Magnetic moments of Y3Co6Al2 (Im-3m)

The starting structure is that of Dy3Ni6Al2 (Im-3m), with Ni replaced by Co, and Dy replaced by Y.

VASP relaxed the atoms and the lattice in PBE, with PBE PAW potentials (Al, Co, Y_sv), a 520 eV cutoff, Gaussian smearing of 0.1 eV and 4×4×4 k-points along the computed cell's own vectors. The spins are collinear and spin–orbit coupling is left out, so no moment has an orbital part. An atom's moment is the part within a sphere round it, so the atoms' moments needn't add up to the cell's. In a test, such moments on V to Ni lay typically 0.2 to 0.4 μB from measured ordered moments. In a test, a search of spin orders like the one below ended with antiparallel spins for three in four known antiferromagnets, and with parallel ones for seven in eight ferromagnets.

Computing times, on virtual CPUs of a shared server
Method | k-points | Work | Runs | Total CPU time
PBE (VASP) | 4×4×4 | 1 cell of 22 atoms, relaxed | 5 | 8.7 h
A total includes any relaxation, mostly from another method's geometry, and further runs for band edges, spin states, other properties or references, whose cells and meshes can differ.

The PBE formation energy is against the pure elements, each relaxed by the same method, and has no fitted corrections. In a test on known compounds, such values lay typically 0.05 eV per atom from measured enthalpies, and over 0.18 in one case of ten. It doesn't show whether the crystal is stable against other compounds.

Net spin moment of the 22-atom cell: PBE gives 8.70 μB
Formation energy: PBE gives −0.334 eV/atom
Volume: PBE gives 15.98 Å³ per atom

In PBE the state given has parallel spins, and no gap or one of under 0.1 eV. Its spins started with sizes of 2.5 μB on Co. The crystal was first relaxed from a start with parallel spins, and two other patterns of signs were then tried at that geometry. The first state is the one given. The nearest other had antiparallel spins that cancel, and lay 38 meV per atom of Co above it. An order that wasn't tried may lie lower. The relaxation kept the symmetry of the atoms and their starting spins. Any distortions of under 0.02 Å were then averaged out.

The crystal is cubic, Im-3m (No. 229), with a = 8.892 Å. These and the sites are of the conventional cell, and the computed one has 22 atoms.

Element | Site | Position | Spin moment in PBE (μB)
Al | 8c | 1/4, 1/4, 1/4 | −0.03
Co | 24h | 0, 0.3380, 0.3380 | 0.88
Y | 12e | 0, 0, 0.2921 | −0.17